Crystal record: Na2PbHfSe4 (P2/m)

Na2PbHfSe4 was built from K2PbHfSe4 (P2/m) by replacing K by Na.

How was it computed?
Structure relaxed by PBEsol in the program VASP. Relaxed separately: the hybrid HSE06 (VASP), the machine-learned potential PET-OMat-S and r2SCAN (VASP).

Computing times, on virtual CPUs of a shared AMD EPYC server
Method | k-points | One run
PBEsol (VASP) | 4×6×3 | 83 s on 1 CPU
r2SCAN (VASP) | 4×6×3 | 2.8 min on 1 CPU
SCAN+rVV10 (VASP) | 4×6×3 | 3 min on 1 CPU
HSE06 (VASP) | 2×4×2 | 2.8 min on 16 CPUs
PET-OMat-S | n/a | under 1 s on 1 CPU
One run is the wall time to compute the 8-atom cell from scratch, at fixed geometry with those k-points, plus any analysis of its bands, orbitals and charges, which differs between methods. Semilocal runs correct the energies, forces and stresses of HSE06 (VASP) for a coarse k-mesh, and a single run's time leaves them out.

Spin-orbit coupling is left out of the properties listed below, though the crystal holds Pb. The HSE06 k-mesh is coarse, which can put its gap about 0.05 eV off.

Where are the atoms?
The crystal is monoclinic (P2/m). Its primitive cell in extended XYZ format, in Å:
8
Lattice="7.2743 0 -0.0015 0 4.0009 0 -2.218 0 6.8484" pbc="T T T"
Na 0 0 0
Na 3.637 2 -0.001
Se 0.405 0 5.009
Se 4.651 0 1.838
Se 1.452 2 1.923
Se 3.605 2 4.924
Hf 2.528 0 3.423
Pb -1.109 2 3.424

Na has 6 Se at 2.90 to 3.20 Å; Hf has 6 Se at 2.65 to 2.72 Å; Pb has 6 Se at 2.97 Å.

What does the calculation predict?
Property | PBEsol | HSE06 | PET-OMat-S | r2SCAN
Band gap (eV) | 0.30 | 1.01 | n/a | 0.66
Formation energy (eV/atom) | −1.061 | −1.213 | −1.081 | −1.279
Volume per atom (Å³) | 24.91 | 25.50 | 26.10 | 25.38
Bulk modulus (GPa) | 40 | n/a | 36 | n/a
Harmonic-mean hole mass (m_e) | 0.37 | n/a | n/a | 0.41
Shear modulus (GPa) | 24 | n/a | 22 | n/a
Debye temperature from elasticity (K) | 222 | n/a | 212 | n/a
Highest TO phonon at Γ (cm⁻¹) | 191 | n/a | 182 | n/a

In PBEsol the gap is indirect; the valence edge is mainly Se p and Pb s; the conduction edge is mainly Hf d.

What is known of its stability?
At 0 K, PBEsol finds no imaginary vibration at the zone centre.